Monoclinic Ba4Tl3InAs4 from first principles

Ba4Tl3InAs4 was derived from BaTlSb (P63mc) by replacing 25% of the Tl by In in an ordered pattern, then replacing Sb by As.

Method
We optimised the atoms and lattice with plane-wave r2SCAN, keeping the symmetry. We then ran the hybrid HSE06 on the result. For comparison we relaxed it with PBEsol.

Computing times, on virtual CPUs of a shared AMD EPYC server
Method | k-points | One run
r2SCAN | 5×3×5 | 2.6 min on 1 CPU
PBEsol | 5×3×5 | 1.8 min on 1 CPU
r2SCAN+D4 | 5×3×5 | 91 s on 1 CPU
HSE06 | 4×2×4 | 2.7 min on 2 CPUs
One run is the wall time to compute the 12-atom cell from scratch, at fixed geometry with those k-points, plus any analysis of its bands, orbitals and charges, which differs between methods. Semilocal runs correct the energies, forces and stresses of HSE06 for a coarse k-mesh, and a single run's time leaves them out.

Spin-orbit coupling is left out of the properties listed below, though the crystal holds Tl. The HSE06 k-mesh is coarse, which can put its gap about 0.05 eV off.

Structure
Monoclinic, Cm (No. 8), with a = 23.332 Å, b = 4.642 Å, c = 8.041 Å, β = 110.1°
As 2a (0.1647, 0, 0.493), 2a (0.6637, 0, 0.002), 2a (0.9148, 0, 0.581), 2a (0.4129, 0, 0.080)
Ba 2a (0.9958, 0, 0.326), 2a (0.4978, 0, 0.835), 2a (0.7489, 0, 0.416), 2a (0.2470, 0, 0.913)
In 2a (0.1103, 0, 0.113)
Tl 2a (0.6056, 0, 0.603), 2a (0.3563, 0, 0.357), 2a (0.8558, 0, 0.855)

Properties
Property | r2SCAN | HSE06 | PBEsol
Band gap (eV) | 1.06 | 1.20 | 0.81
Formation energy (eV/atom) | −0.906 | n/a | −0.740
Volume per atom (Å³) | 34.07 | n/a | 32.60
Mean static permittivity | 16.6 | n/a | n/a
Bulk modulus (GPa) | n/a | n/a | 36
Harmonic-mean hole mass (m_e) | 0.52 | 0.44 | 0.48

In r2SCAN the gap is indirect. The hybrid DD-PBE0 in a DFT program has no result, as it needs a permittivity, and no sound one was reached.

Stability
At 0 K, r2SCAN finds no imaginary vibration at the zone centre.